Relaxed structures: Ti5Ge3

In Ti5Ge3, one Ti atom in 20 (15-fold site) was replaced by Y, La or Lu. All runs used one cell of 32 atoms, in which the atoms and the lattice relaxed.

Y substituting for Ti (15-fold site) in Ti5Ge3 (P63/mcm), 1 in 20, relaxed in r2SCAN:
{"group": "Amm2", "cell": {"a": 10.487, "b": 13.303, "c": 7.525}, "sites": [["Ge", "2a", 0, 0, 0.6113], ["Ge", "2b", 0.5, 0, 0.6155], ["Ge", "4c", 0.2426, 0, 0.3907], ["Ge", "4d", 0, 0.1944, 0.1952], ["Ge", "4e", 0.5, 0.2023, 0.1922], ["Ge", "8f", 0.25, 0.194, 0.8067], ["Ti", "2a", 0, 0, 0.2477], ["Ti", "4c", 0.2509, 0, 0.757], ["Ti", "4d", 0, 0.1266, 0.8732], ["Ti", "4e", 0.5, 0.1291, 0.8694], ["Ti", "8f", 0.1239, 0.1667, 0.5014], ["Ti", "8f", 0.2437, 0.1287, 0.1285], ["Ti", "8f", 0.373, 0.1647, 0.4995], ["Y", "2b", 0.5, 0, 0.2259]]}

Y substituting for Ti (15-fold site) in Ti5Ge3 (P63/mcm), 1 in 20, relaxed in PBEsol:
{"group": "Amm2", "cell": {"a": 10.388, "b": 13.209, "c": 7.473}, "sites": [["Ge", "2a", 0, 0, 0.6104], ["Ge", "2b", 0.5, 0, 0.6144], ["Ge", "4c", 0.2428, 0, 0.3919], ["Ge", "4d", 0, 0.1948, 0.1954], ["Ge", "4e", 0.5, 0.2028, 0.1927], ["Ge", "8f", 0.25, 0.1943, 0.8063], ["Ti", "2a", 0, 0, 0.2462], ["Ti", "4c", 0.2508, 0, 0.758], ["Ti", "4d", 0, 0.1263, 0.8735], ["Ti", "4e", 0.5, 0.1283, 0.8703], ["Ti", "8f", 0.124, 0.1667, 0.5013], ["Ti", "8f", 0.2441, 0.1283, 0.1282], ["Ti", "8f", 0.3731, 0.1647, 0.4992], ["Y", "2b", 0.5, 0, 0.2254]]}

Y substituting for Ti (15-fold site) in Ti5Ge3 (P63/mcm), 1 in 20, relaxed in HSE06:
{"group": "Amm2", "cell": {"a": 10.431, "b": 13.249, "c": 7.506}, "sites": [["Ge", "2a", 0, 0, 0.61], ["Ge", "2b", 0.5, 0, 0.6147], ["Ge", "4c", 0.2425, 0, 0.3916], ["Ge", "4d", 0, 0.195, 0.1958], ["Ge", "4e", 0.5, 0.2023, 0.1928], ["Ge", "8f", 0.2501, 0.1945, 0.8061], ["Ti", "2a", 0, 0, 0.2467], ["Ti", "4c", 0.2503, 0, 0.7583], ["Ti", "4d", 0, 0.1253, 0.8741], ["Ti", "4e", 0.5, 0.1283, 0.8696], ["Ti", "8f", 0.1242, 0.1668, 0.5014], ["Ti", "8f", 0.2431, 0.1275, 0.1274], ["Ti", "8f", 0.3732, 0.1647, 0.4998], ["Y", "2b", 0.5, 0, 0.2254]]}

La substituting for Ti (15-fold site) in Ti5Ge3 (P63/mcm), 1 in 20, relaxed in r2SCAN:
{"group": "Amm2", "cell": {"a": 10.537, "b": 13.435, "c": 7.502}, "sites": [["Ge", "2a", 0, 0, 0.6109], ["Ge", "2b", 0.5, 0, 0.6189], ["Ge", "4c", 0.2382, 0, 0.3923], ["Ge", "4d", 0, 0.1944, 0.1953], ["Ge", "4e", 0.5, 0.208, 0.1925], ["Ge", "8f", 0.2507, 0.1938, 0.8071], ["La", "2b", 0.5, 0, 0.2083], ["Ti", "2a", 0, 0, 0.2444], ["Ti", "4c", 0.2504, 0, 0.7619], ["Ti", "4d", 0, 0.1271, 0.8723], ["Ti", "4e", 0.5, 0.1297, 0.8702], ["Ti", "8f", 0.1237, 0.167, 0.5022], ["Ti", "8f", 0.241, 0.13, 0.1299], ["Ti", "8f", 0.3722, 0.1623, 0.4979]]}

La substituting for Ti (15-fold site) in Ti5Ge3 (P63/mcm), 1 in 20, relaxed in PBEsol:
{"group": "Amm2", "cell": {"a": 10.43, "b": 13.335, "c": 7.449}, "sites": [["Ge", "2a", 0, 0, 0.61], ["Ge", "2b", 0.5, 0, 0.6166], ["Ge", "4c", 0.2388, 0, 0.3936], ["Ge", "4d", 0, 0.1948, 0.1955], ["Ge", "4e", 0.5, 0.2087, 0.1935], ["Ge", "8f", 0.2508, 0.1941, 0.8069], ["La", "2b", 0.5, 0, 0.2062], ["Ti", "2a", 0, 0, 0.2428], ["Ti", "4c", 0.25, 0, 0.7628], ["Ti", "4d", 0, 0.1268, 0.8726], ["Ti", "4e", 0.5, 0.1283, 0.8717], ["Ti", "8f", 0.1238, 0.167, 0.5021], ["Ti", "8f", 0.2417, 0.1296, 0.1296], ["Ti", "8f", 0.3724, 0.1624, 0.4976]]}

La substituting for Ti (15-fold site) in Ti5Ge3 (P63/mcm), 1 in 20, relaxed in HSE06:
{"group": "Amm2", "cell": {"a": 10.485, "b": 13.377, "c": 7.491}, "sites": [["Ge", "2a", 0, 0, 0.61], ["Ge", "2b", 0.5, 0, 0.6186], ["Ge", "4c", 0.2382, 0, 0.3929], ["Ge", "4d", 0, 0.195, 0.196], ["Ge", "4e", 0.5, 0.2076, 0.1925], ["Ge", "8f", 0.2508, 0.1943, 0.8065], ["La", "2b", 0.5, 0, 0.2116], ["Ti", "2a", 0, 0, 0.2443], ["Ti", "4c", 0.2499, 0, 0.7623], ["Ti", "4d", 0, 0.1257, 0.8734], ["Ti", "4e", 0.5, 0.1293, 0.8693], ["Ti", "8f", 0.1239, 0.1672, 0.5022], ["Ti", "8f", 0.2401, 0.1288, 0.1287], ["Ti", "8f", 0.3724, 0.1624, 0.4983]]}

Lu substituting for Ti (15-fold site) in Ti5Ge3 (P63/mcm), 1 in 20, relaxed in r2SCAN:
{"group": "Amm2", "cell": {"a": 10.464, "b": 13.242, "c": 7.53}, "sites": [["Ge", "2a", 0, 0, 0.6112], ["Ge", "2b", 0.5, 0, 0.6135], ["Ge", "4c", 0.2445, 0, 0.3903], ["Ge", "4d", 0, 0.1945, 0.1951], ["Ge", "4e", 0.5, 0.2006, 0.193], ["Ge", "8f", 0.2498, 0.1941, 0.8064], ["Lu", "2b", 0.5, 0, 0.2304], ["Ti", "2a", 0, 0, 0.2489], ["Ti", "4c", 0.2507, 0, 0.7549], ["Ti", "4d", 0, 0.1263, 0.8736], ["Ti", "4e", 0.5, 0.1279, 0.8707], ["Ti", "8f", 0.1241, 0.1666, 0.501], ["Ti", "8f", 0.2453, 0.1278, 0.1279], ["Ti", "8f", 0.3734, 0.1653, 0.4999]]}

Lu substituting for Ti (15-fold site) in Ti5Ge3 (P63/mcm), 1 in 20, relaxed in PBEsol:
{"group": "Amm2", "cell": {"a": 10.368, "b": 13.151, "c": 7.478}, "sites": [["Ge", "2a", 0, 0, 0.6103], ["Ge", "2b", 0.5, 0, 0.6127], ["Ge", "4c", 0.2445, 0, 0.3914], ["Ge", "4d", 0, 0.1948, 0.1954], ["Ge", "4e", 0.5, 0.2012, 0.1934], ["Ge", "8f", 0.2499, 0.1945, 0.8061], ["Lu", "2b", 0.5, 0, 0.2297], ["Ti", "2a", 0, 0, 0.2476], ["Ti", "4c", 0.2506, 0, 0.7559], ["Ti", "4d", 0, 0.126, 0.8739], ["Ti", "4e", 0.5, 0.1273, 0.8715], ["Ti", "8f", 0.1242, 0.1666, 0.501], ["Ti", "8f", 0.2455, 0.1274, 0.1275], ["Ti", "8f", 0.3735, 0.1653, 0.4996]]}

Lu substituting for Ti (15-fold site) in Ti5Ge3 (P63/mcm), 1 in 20, relaxed in HSE06:
{"group": "Amm2", "cell": {"a": 10.413, "b": 13.203, "c": 7.508}, "sites": [["Ge", "2a", 0, 0, 0.6099], ["Ge", "2b", 0.5, 0, 0.6131], ["Ge", "4c", 0.2439, 0, 0.3912], ["Ge", "4d", 0, 0.195, 0.1957], ["Ge", "4e", 0.5, 0.2011, 0.1934], ["Ge", "8f", 0.25, 0.1946, 0.806], ["Lu", "2b", 0.5, 0, 0.2284], ["Ti", "2a", 0, 0, 0.2475], ["Ti", "4c", 0.2502, 0, 0.7568], ["Ti", "4d", 0, 0.1251, 0.8744], ["Ti", "4e", 0.5, 0.1274, 0.8706], ["Ti", "8f", 0.1243, 0.1668, 0.5011], ["Ti", "8f", 0.2443, 0.1269, 0.127], ["Ti", "8f", 0.3735, 0.1652, 0.5001]]}
